Relaxed structures: Cr3Se4

Films of Cr3Se4 with (110) faces were cut to different thicknesses. Each has the bulk's composition, and bare surfaces. The in-plane lattice was held at the bulk's, and all atoms relaxed.

The (110) surface of Cr3Se4 (C2/m), 3.5 Å film, spin-polarized, relaxed in PBE (Quantum ESPRESSO):
7
Lattice="6.4333 -0.0002 0 -3.0476 6.202 0 0 0 15.5656" pbc="T T F"
Se 1.932 1.271 6.609
Se -1.365 3.999 6.619
Cr 0.015 2.318 7.702
Cr 0.169 5.658 7.783
Cr 3.371 2.797 7.864
Se 4.75 1.116 8.946
Se 1.453 3.843 8.957

The (110) surface of Cr3Se4 (C2/m), 7.0 Å film, spin-polarized, relaxed in PBE (Quantum ESPRESSO):
14
Lattice="6.4333 -0.0002 0 -3.0476 6.202 0 0 0 19.0743" pbc="T T F"
Se 2.281 1.366 6.596
Se -1.712 4.016 6.94
Cr 0.117 2.412 7.161
Cr -0.047 5.591 7.905
Se 5.321 0.67 8.308
Cr 3.512 2.425 8.56
Se 1.22 3.604 9.017
Se 2.166 0.424 10.057
Cr -0.126 1.602 10.515
Se 4.498 3.357 10.766
Cr 0.385 4.639 11.169
Cr 3.269 1.615 11.914
Se 5.098 0.011 12.135
Se 1.105 2.661 12.478

The (110) surface of Cr3Se4 (C2/m), 10.5 Å film, spin-polarized, relaxed in PBE (Quantum ESPRESSO):
21
Lattice="6.4333 -0.0002 0 -3.0476 6.202 0 0 0 22.5829" pbc="T T F"
Se 2.286 1.334 6.579
Se -1.699 4.002 6.92
Cr 0.155 2.44 7.153
Cr -0.05 5.559 7.927
Se 5.353 0.629 8.197
Cr 3.535 2.382 8.509
Se 1.216 3.574 9.083
Se 2.267 0.448 10.078
Cr -0.059 1.542 10.339
Se 4.488 3.158 10.768
Cr 0.169 4.571 11.291
Se 2.283 5.984 11.815
Cr 3.444 1.398 12.244
Se 1.119 2.492 12.505
Se -0.878 5.568 13.5
Cr -0.149 0.558 14.074
Se 4.466 2.311 14.386
Cr 0.388 3.583 14.656
Cr 3.23 0.5 15.43
Se 2.037 5.14 15.663
Se 1.1 1.606 16.004
